Crystal record: Cu2CrInO4 (C2/m)

This crystal was built from Cu2CrGaO4 (P-3m1) by replacing Ga by In.

How was it computed?
Our DFT code relaxed the cell in PBEsol, with our DFT code's soft PAW datasets, plane waves to 420 eV, Gaussian smearing of 0.02 eV. That geometry also served for the hybrid HSE06 (VASP). A copy was also relaxed with the machine-learned potential PET-OMat-S.

Computing times, on virtual CPUs of a shared AMD EPYC server
Method | k-points | One run
PBEsol (our DFT code) | 8×5×2 | 72 s on 1 CPU
r2SCAN (our DFT code) | 8×5×2 | 64 s on 1 CPU
mBEEF (VASP) | 8×5×2 | not given
HSE06 (VASP) | 5×3×1 | not given
HSEsol (VASP) | 5×3×1 | not given
PET-OMat-S | n/a | under 1 s on 1 CPU
PBEsol+DMFT (w2dynamics) | 12×12×4 | not given
One run is the wall time to compute the 16-atom cell from scratch, at fixed geometry with those k-points, plus any analysis of its bands, orbitals and charges, which differs between methods. DMFT's k-points and times are for primitive cells, which can have fewer atoms, and one run covers its bands and all the iterations of its loop.

To within 0.02 Å, the relaxed crystal has the higher symmetry P-3m1. In a test of crystals so near a higher symmetry, about one in twenty had stopped over 1 meV per atom short of its minimum. Bulk Cu2CrInO4 was computed with one antiparallel order, which can lower its symmetry. At its relaxed geometry under PBEsol, the parallel order ends about 20 meV per magnetic atom lower, so the moment, gap and stability given are not the ground state's.

What does the calculation predict?
Property | Method and value
Band gap (eV) | PBEsol gives 0.56, HSE06 gives 2.20
Formation energy (eV/atom) | PBEsol gives −1.238
Volume per atom (Å³) | PBEsol gives 12.13, PET-OMat-S gives 12.84
Bulk modulus (GPa) | PBEsol gives 152, PET-OMat-S gives 133
Harmonic-mean electron mass (m_e) | PBEsol gives 0.649

In PBEsol the gap is indirect. Dynamical mean-field theory (PBEsol+DMFT in w2dynamics; U = 5.7 eV and J = 0.7 eV on Cr d; a static U of 8 eV on O p) describes the paramagnet at 600 K. Such results depend on U and J, and a gap is typically 0.6 eV off. The paramagnet is an insulator, whose states are 2% Cr d just below the gap and 3% just above. It has a gap of about 1.2 eV and unscreened d moments of up to 3.0 μB.

What is known of its stability?
At 0 K, PBEsol finds no imaginary vibration at the zone centre.

Where are the atoms?
{"space_group": "C2/m (No. 12)", "abc_angstrom": [5.418, 3.14, 11.41], "angles": [90, 90.08, 90], "sites": [["O", "4i", 0.334, 0, 0.1008], ["O", "4i", 0.3341, 0, 0.4199], ["Cr", "2c", 0, 0, 0.5], ["Cu", "4i", 0.3344, 0, 0.2613], ["In", "2a", 0, 0, 0]]}